Relaxed structures: In5AlN4P2

A uniaxial stress strained In5AlN4P2 along [100]. Positive strain is tensile. Indices refer to the conventional cell of the ordered crystal (Cm). The atoms and the rest of the lattice relaxed, so that the only stress is the imposed one.

In5AlN4P2 (Cm), +1.2% uniaxial strain along [100], relaxed in PBE (VASP):
{"group": "Cm", "cell": {"a": 13.961, "b": 3.657, "c": 8.828, "beta": 106.31}, "sites": [["Al", "2a", 0.0936, 0, 0.247], ["In", "2a", 0.0532, 0, 0.6088], ["In", "2a", 0.2177, 0.5, 0.9249], ["In", "2a", 0.2655, 0.5, 0.5077], ["In", "2a", 0.3998, 0, 0.2863], ["In", "2a", 0.4776, 0, 0.917], ["N", "2a", 0.0296, 0.5, 0.1848], ["N", "2a", 0.0728, 0.5, 0.7525], ["N", "2a", 0.1661, 0, 0.4633], ["N", "2a", 0.4066, 0.5, 0.4281], ["P", "2a", 0.2206, 0, 0.1156], ["P", "2a", 0.3568, 0.5, 0.804]]}

In5AlN4P2 (Cm), +2.4% uniaxial strain along [100], relaxed in PBE (VASP):
{"group": "Cm", "cell": {"a": 14.126, "b": 3.649, "c": 8.787, "beta": 106.33}, "sites": [["Al", "2a", 0.0941, 0, 0.2465], ["In", "2a", 0.0533, 0, 0.608], ["In", "2a", 0.2168, 0.5, 0.9249], ["In", "2a", 0.2658, 0.5, 0.5072], ["In", "2a", 0.4005, 0, 0.2856], ["In", "2a", 0.4765, 0, 0.9153], ["N", "2a", 0.0298, 0.5, 0.1843], ["N", "2a", 0.0726, 0.5, 0.7533], ["N", "2a", 0.1663, 0, 0.4637], ["N", "2a", 0.407, 0.5, 0.4285], ["P", "2a", 0.2218, 0, 0.118], ["P", "2a", 0.3556, 0.5, 0.8048]]}

In5AlN4P2 (Cm), +3.6% uniaxial strain along [100], relaxed in PBE (VASP):
{"group": "Cm", "cell": {"a": 14.292, "b": 3.641, "c": 8.748, "beta": 106.4}, "sites": [["Al", "2a", 0.0945, 0, 0.2462], ["In", "2a", 0.0533, 0, 0.6072], ["In", "2a", 0.216, 0.5, 0.9248], ["In", "2a", 0.266, 0.5, 0.5066], ["In", "2a", 0.4011, 0, 0.2849], ["In", "2a", 0.4757, 0, 0.9137], ["N", "2a", 0.0299, 0.5, 0.1838], ["N", "2a", 0.0724, 0.5, 0.7541], ["N", "2a", 0.1664, 0, 0.4641], ["N", "2a", 0.4074, 0.5, 0.4288], ["P", "2a", 0.2227, 0, 0.1202], ["P", "2a", 0.3546, 0.5, 0.8057]]}

In5AlN4P2 (Cm), +3.6% uniaxial strain along [100], other dimensions held, relaxed in PBE (VASP):
{"group": "Cm", "cell": {"a": 14.292, "b": 3.666, "c": 8.892, "beta": 106.83}, "sites": [["Al", "2a", 0.0947, 0, 0.2462], ["In", "2a", 0.0536, 0, 0.6076], ["In", "2a", 0.2161, 0.5, 0.9256], ["In", "2a", 0.2664, 0.5, 0.5078], ["In", "2a", 0.4013, 0, 0.286], ["In", "2a", 0.4759, 0, 0.914], ["N", "2a", 0.0296, 0.5, 0.1835], ["N", "2a", 0.0722, 0.5, 0.7536], ["N", "2a", 0.1664, 0, 0.4628], ["N", "2a", 0.4074, 0.5, 0.4286], ["P", "2a", 0.2221, 0, 0.1183], ["P", "2a", 0.3543, 0.5, 0.8059]]}
